Relaxed structures: Mg2ZnSSe2

The amount of As in Mg2ZnSSe2 was varied, by putting it in place of one Zn atom in cells of 54 and 30 atoms. In each cell the atoms and the lattice relaxed.

Mg2ZnSSe2 (I-4m2), relaxed in r2SCAN:
{"group": "I-4m2", "cell": {"a": 4.07, "c": 17.293}, "sites": [["Mg", "4e", 0, 0, 0.3304], ["S", "2c", 0, 0.5, 0.25], ["Se", "4f", 0, 0.5, 0.5806], ["Zn", "2a", 0, 0, 0]]}

As substituting for Zn in Mg2ZnSSe2 (I-4m2), 11.1% As, spin-polarized, relaxed in r2SCAN:
{"group": "I-4m2", "cell": {"a": 12.389, "c": 16.985}, "sites": [["As", "2a", 0, 0, 0], ["Mg", "4e", 0, 0, 0.3282], ["Mg", "8i", 0, 0.3294, 0.3258], ["Mg", "8i", 0, 0.333, 0.6698], ["Mg", "16j", 0.1656, 0.1695, 0.8325], ["S", "2c", 0, 0.5, 0.25], ["S", "8h", 0.1664, 0.3336, 0.75], ["S", "8i", 0, 0.1634, 0.2448], ["Se", "4f", 0, 0.5, 0.5811], ["Se", "8i", 0, 0.1657, 0.5815], ["Se", "8i", 0, 0.1871, 0.9222], ["Se", "16j", 0.1639, 0.3307, 0.4171], ["Zn", "8g", 0.1657, 0.1657, 0.5], ["Zn", "8i", 0, 0.3449, 0.0062]]}

As substituting for Zn in Mg2ZnSSe2 (I-4m2), 11.1% As, spin-polarized, relaxed in PBE:
{"group": "I-4m2", "cell": {"a": 12.48, "c": 17.186}, "sites": [["As", "2a", 0, 0, 0], ["Mg", "4e", 0, 0, 0.3283], ["Mg", "8i", 0, 0.3302, 0.3263], ["Mg", "8i", 0, 0.3328, 0.6703], ["Mg", "16j", 0.1663, 0.1689, 0.8315], ["S", "2c", 0, 0.5, 0.25], ["S", "8h", 0.1665, 0.3335, 0.75], ["S", "8i", 0, 0.164, 0.2459], ["Se", "4f", 0, 0.5, 0.5819], ["Se", "8i", 0, 0.1659, 0.5818], ["Se", "8i", 0, 0.1846, 0.921], ["Se", "16j", 0.1644, 0.3312, 0.4171], ["Zn", "8g", 0.1658, 0.1658, 0.5], ["Zn", "8i", 0, 0.3438, 0.0051]]}

As substituting for Zn in Mg2ZnSSe2 (I-4m2), 20% As, spin-polarized, relaxed in r2SCAN:
{"group": "I-4", "cell": {"a": 9.327, "c": 16.78}, "sites": [["As", "2a", 0, 0, 0], ["Mg", "4e", 0, 0, 0.3278], ["Mg", "8g", 0.0986, 0.6992, 0.8312], ["Mg", "8g", 0.1045, 0.7001, 0.1707], ["S", "2d", 0, 0.5, 0.75], ["S", "8g", 0.0984, 0.1978, 0.2471], ["Se", "4f", 0, 0.5, 0.084], ["Se", "8g", 0.1067, 0.1943, 0.5828], ["Se", "8g", 0.112, 0.2241, 0.9204], ["Zn", "8g", 0.0811, 0.7044, 0.4975]]}

As substituting for Zn in Mg2ZnSSe2 (I-4m2), 20% As, spin-polarized, relaxed in PBE:
{"group": "I-4", "cell": {"a": 9.398, "c": 16.953}, "sites": [["As", "2a", 0, 0, 0], ["Mg", "4e", 0, 0, 0.3277], ["Mg", "8g", 0.0988, 0.6993, 0.8306], ["Mg", "8g", 0.1038, 0.7, 0.171], ["S", "2d", 0, 0.5, 0.75], ["S", "8g", 0.0986, 0.198, 0.2475], ["Se", "4f", 0, 0.5, 0.0841], ["Se", "8g", 0.1065, 0.1946, 0.5831], ["Se", "8g", 0.111, 0.2222, 0.9201], ["Zn", "8g", 0.0822, 0.7041, 0.4978]]}
